Relaxed structures: CrVZrN3

In CrVZrN3, every Zr atom was replaced by Ti, Mo or Hf. Each began in the structure of CrVZrN3, and the atoms and the lattice relaxed within its symmetry.

CrVZrN3 (P3m1), spin-polarized, relaxed in SOGGA11 (VASP):
{"group": "P3m1", "cell": {"a": 3.062, "c": 7.23}, "sites": [["Cr", "1b", "1/3", "2/3", 0.8226], ["N", "1a", 0, 0, 0.9821], ["N", "1b", "1/3", "2/3", 0.3506], ["N", "1c", "2/3", "1/3", 0.6711], ["V", "1a", 0, 0, 0.5073], ["Zr", "1c", "2/3", "1/3", 0.1663]]}

CrVTiN3 (P3m1), spin-polarized, not the ground state, relaxed in PBEsol (our DFT code):
{"group": "P3m1", "cell": {"a": 2.935, "c": 7.006}, "sites": [["Cr", "1b", "1/3", "2/3", 0.8304], ["N", "1a", 0, 0, 0.9923], ["N", "1b", "1/3", "2/3", 0.3385], ["N", "1c", "2/3", "1/3", 0.6707], ["Ti", "1c", "2/3", "1/3", 0.1668], ["V", "1a", 0, 0, 0.5013]]}

CrVTiN3 (P3m1), spin-polarized, not the ground state, relaxed in SOGGA11 (VASP):
{"group": "P3m1", "cell": {"a": 2.964, "c": 7.109}, "sites": [["Cr", "1b", "1/3", "2/3", 0.831], ["N", "1a", 0, 0, 0.9939], ["N", "1b", "1/3", "2/3", 0.3373], ["N", "1c", "2/3", "1/3", 0.6699], ["Ti", "1c", "2/3", "1/3", 0.1664], ["V", "1a", 0, 0, 0.5016]]}

CrVMoN3 (P3m1), spin-polarized, unstable to distortion according to a learned potential, relaxed in PBEsol (our DFT code) (doubtful):
{"group": "P3m1", "cell": {"a": 2.911, "c": 7.29}, "sites": [["Cr", "1b", "1/3", "2/3", 0.8082], ["Mo", "1c", "2/3", "1/3", 0.1654], ["N", "1a", 0, 0, 0.982], ["N", "1b", "1/3", "2/3", 0.3538], ["N", "1c", "2/3", "1/3", 0.673], ["V", "1a", 0, 0, 0.5176]]}

CrVMoN3 (P3m1), spin-polarized, unstable to distortion according to a learned potential, relaxed in SOGGA11 (VASP) (doubtful):
{"group": "P3m1", "cell": {"a": 2.945, "c": 7.289}, "sites": [["Cr", "1b", "1/3", "2/3", 0.8176], ["Mo", "1c", "2/3", "1/3", 0.1659], ["N", "1a", 0, 0, 0.9882], ["N", "1b", "1/3", "2/3", 0.3456], ["N", "1c", "2/3", "1/3", 0.6709], ["V", "1a", 0, 0, 0.5119]]}

CrVHfN3 (P3m1), spin-polarized, relaxed in SOGGA11 (VASP):
{"group": "P3m1", "cell": {"a": 3.067, "c": 7.201}, "sites": [["Cr", "1b", "1/3", "2/3", 0.8198], ["Hf", "1c", "2/3", "1/3", 0.1662], ["N", "1a", 0, 0, 0.9883], ["N", "1b", "1/3", "2/3", 0.3454], ["N", "1c", "2/3", "1/3", 0.6729], ["V", "1a", 0, 0, 0.5074]]}

CrVMoN3 (P3m1), held on the lattice of CrVZrN3, spin-polarized, relaxed in PBEsol (our DFT code) (doubtful):
{"group": "P3m1", "cell": {"a": 3.037, "c": 7.162}, "sites": [["Cr", "1b", "1/3", "2/3", 0.8121], ["Mo", "1c", "2/3", "1/3", 0.1669], ["N", "1a", 0, 0, 0.9874], ["N", "1b", "1/3", "2/3", 0.3502], ["N", "1c", "2/3", "1/3", 0.6724], ["V", "1a", 0, 0, 0.511]]}

CrVMoN3 (P3m1), held on the lattice of CrVZrN3, spin-polarized, relaxed in SOGGA11 (VASP) (doubtful):
{"group": "P3m1", "cell": {"a": 3.062, "c": 7.23}, "sites": [["Cr", "1b", "1/3", "2/3", 0.8214], ["Mo", "1c", "2/3", "1/3", 0.1681], ["N", "1a", 0, 0, 0.9932], ["N", "1b", "1/3", "2/3", 0.3411], ["N", "1c", "2/3", "1/3", 0.6691], ["V", "1a", 0, 0, 0.5071]]}
